Relaxed structures: RbAlF4

In RbAlF4, every Rb atom was replaced by Cs or Tl. Each began in the structure of RbAlF4, and the atoms and the lattice relaxed within its symmetry.

RbAlF4 (P4/mmm), relaxed in HSE06 (our DFT code):
{"group": "P4/mmm", "cell": {"a": 3.672, "c": 6.349}, "sites": [["Al", "1d", 0.5, 0.5, 0.5], ["F", "2e", 0, 0.5, 0.5], ["F", "2h", 0.5, 0.5, 0.2223], ["Rb", "1a", 0, 0, 0]]}

RbAlF4 (P4/mmm), relaxed in PBEsol (GPAW):
{"group": "P4/mmm", "cell": {"a": 3.683, "c": 6.281}, "sites": [["Al", "1d", 0.5, 0.5, 0.5], ["F", "2e", 0, 0.5, 0.5], ["F", "2h", 0.5, 0.5, 0.2164], ["Rb", "1a", 0, 0, 0]]}

RbAlF4 (P4/mmm), relaxed in LDA (VASP):
{"group": "P4/mmm", "cell": {"a": 3.61, "c": 6.129}, "sites": [["Al", "1d", 0.5, 0.5, 0.5], ["F", "2e", 0, 0.5, 0.5], ["F", "2h", 0.5, 0.5, 0.2128], ["Rb", "1a", 0, 0, 0]]}

RbAlF4 (P4/mmm), relaxed in BEEF-vdW (VASP):
{"group": "P4/mmm", "cell": {"a": 3.74, "c": 6.473}, "sites": [["Al", "1d", 0.5, 0.5, 0.5], ["F", "2e", 0, 0.5, 0.5], ["F", "2h", 0.5, 0.5, 0.2236], ["Rb", "1a", 0, 0, 0]]}

RbAlF4 (P4/mmm), relaxed in r2SCAN+SOC (our DFT code):
{"group": "P4/mmm", "cell": {"a": 3.658, "c": 6.267}, "sites": [["Al", "1d", 0.5, 0.5, 0.5], ["F", "2e", 0, 0.5, 0.5], ["F", "2h", 0.5, 0.5, 0.2187], ["Rb", "1a", 0, 0, 0]]}

CsAlF4 (P4/mmm), relaxed in HSE06 (our DFT code):
{"group": "P4/mmm", "cell": {"a": 3.728, "c": 6.59}, "sites": [["Al", "1d", 0.5, 0.5, 0.5], ["Cs", "1a", 0, 0, 0], ["F", "2e", 0, 0.5, 0.5], ["F", "2h", 0.5, 0.5, 0.2335]]}

CsAlF4 (P4/mmm), relaxed in PBEsol (GPAW):
{"group": "P4/mmm", "cell": {"a": 3.733, "c": 6.478}, "sites": [["Al", "1d", 0.5, 0.5, 0.5], ["Cs", "1a", 0, 0, 0], ["F", "2e", 0, 0.5, 0.5], ["F", "2h", 0.5, 0.5, 0.226]]}

CsAlF4 (P4/mmm), relaxed in LDA (VASP):
{"group": "P4/mmm", "cell": {"a": 3.665, "c": 6.328}, "sites": [["Al", "1d", 0.5, 0.5, 0.5], ["Cs", "1a", 0, 0, 0], ["F", "2e", 0, 0.5, 0.5], ["F", "2h", 0.5, 0.5, 0.2229]]}

CsAlF4 (P4/mmm), relaxed in BEEF-vdW (VASP):
{"group": "P4/mmm", "cell": {"a": 3.806, "c": 6.695}, "sites": [["Al", "1d", 0.5, 0.5, 0.5], ["Cs", "1a", 0, 0, 0], ["F", "2e", 0, 0.5, 0.5], ["F", "2h", 0.5, 0.5, 0.2342]]}

CsAlF4 (P4/mmm), relaxed in r2SCAN+SOC (our DFT code):
{"group": "P4/mmm", "cell": {"a": 3.72, "c": 6.494}, "sites": [["Al", "1d", 0.5, 0.5, 0.5], ["Cs", "1a", 0, 0, 0], ["F", "2e", 0, 0.5, 0.5], ["F", "2h", 0.5, 0.5, 0.2297]]}

TlAlF4 (P4/mmm), relaxed in HSE06 (our DFT code):
{"group": "P4/mmm", "cell": {"a": 3.665, "c": 6.439}, "sites": [["Al", "1d", 0.5, 0.5, 0.5], ["F", "2e", 0, 0.5, 0.5], ["F", "2h", 0.5, 0.5, 0.225], ["Tl", "1a", 0, 0, 0]]}

TlAlF4 (P4/mmm), relaxed in PBEsol (GPAW):
{"group": "P4/mmm", "cell": {"a": 3.662, "c": 6.32}, "sites": [["Al", "1d", 0.5, 0.5, 0.5], ["F", "2e", 0, 0.5, 0.5], ["F", "2h", 0.5, 0.5, 0.2165], ["Tl", "1a", 0, 0, 0]]}

TlAlF4 (P4/mmm), relaxed in LDA (VASP):
{"group": "P4/mmm", "cell": {"a": 3.595, "c": 6.177}, "sites": [["Al", "1d", 0.5, 0.5, 0.5], ["F", "2e", 0, 0.5, 0.5], ["F", "2h", 0.5, 0.5, 0.2134], ["Tl", "1a", 0, 0, 0]]}

TlAlF4 (P4/mmm), relaxed in BEEF-vdW (VASP):
{"group": "P4/mmm", "cell": {"a": 3.731, "c": 6.559}, "sites": [["Al", "1d", 0.5, 0.5, 0.5], ["F", "2e", 0, 0.5, 0.5], ["F", "2h", 0.5, 0.5, 0.2259], ["Tl", "1a", 0, 0, 0]]}

TlAlF4 (P4/mmm), relaxed in r2SCAN+SOC (our DFT code):
{"group": "P4/mmm", "cell": {"a": 3.643, "c": 6.316}, "sites": [["Al", "1d", 0.5, 0.5, 0.5], ["F", "2e", 0, 0.5, 0.5], ["F", "2h", 0.5, 0.5, 0.2194], ["Tl", "1a", 0, 0, 0]]}

CsAlF4 (P4/mmm), held on the lattice of RbAlF4, relaxed in HSE06 (our DFT code):
{"group": "P4/mmm", "cell": {"a": 3.672, "c": 6.35}, "sites": [["Al", "1d", 0.5, 0.5, 0.5], ["Cs", "1a", 0, 0, 0], ["F", "2e", 0, 0.5, 0.5], ["F", "2h", 0.5, 0.5, 0.2253]]}

CsAlF4 (P4/mmm), held on the lattice of RbAlF4, relaxed in PBEsol (GPAW):
{"group": "P4/mmm", "cell": {"a": 3.683, "c": 6.28}, "sites": [["Al", "1d", 0.5, 0.5, 0.5], ["Cs", "1a", 0, 0, 0], ["F", "2e", 0, 0.5, 0.5], ["F", "2h", 0.5, 0.5, 0.2191]]}

CsAlF4 (P4/mmm), held on the lattice of RbAlF4, relaxed in r2SCAN (our DFT code):
{"group": "P4/mmm", "cell": {"a": 3.658, "c": 6.267}, "sites": [["Al", "1d", 0.5, 0.5, 0.5], ["Cs", "1a", 0, 0, 0], ["F", "2e", 0, 0.5, 0.5], ["F", "2h", 0.5, 0.5, 0.2219]]}

CsAlF4 (P4/mmm), held on the lattice of RbAlF4, relaxed in LDA (VASP):
{"group": "P4/mmm", "cell": {"a": 3.61, "c": 6.13}, "sites": [["Al", "1d", 0.5, 0.5, 0.5], ["Cs", "1a", 0, 0, 0], ["F", "2e", 0, 0.5, 0.5], ["F", "2h", 0.5, 0.5, 0.216]]}

CsAlF4 (P4/mmm), held on the lattice of RbAlF4, relaxed in BEEF-vdW (VASP):
{"group": "P4/mmm", "cell": {"a": 3.741, "c": 6.472}, "sites": [["Al", "1d", 0.5, 0.5, 0.5], ["Cs", "1a", 0, 0, 0], ["F", "2e", 0, 0.5, 0.5], ["F", "2h", 0.5, 0.5, 0.2265]]}

CsAlF4 (P4/mmm), held on the lattice of RbAlF4, relaxed in r2SCAN+SOC (our DFT code):
{"group": "P4/mmm", "cell": {"a": 3.659, "c": 6.267}, "sites": [["Al", "1d", 0.5, 0.5, 0.5], ["Cs", "1a", 0, 0, 0], ["F", "2e", 0, 0.5, 0.5], ["F", "2h", 0.5, 0.5, 0.2219]]}
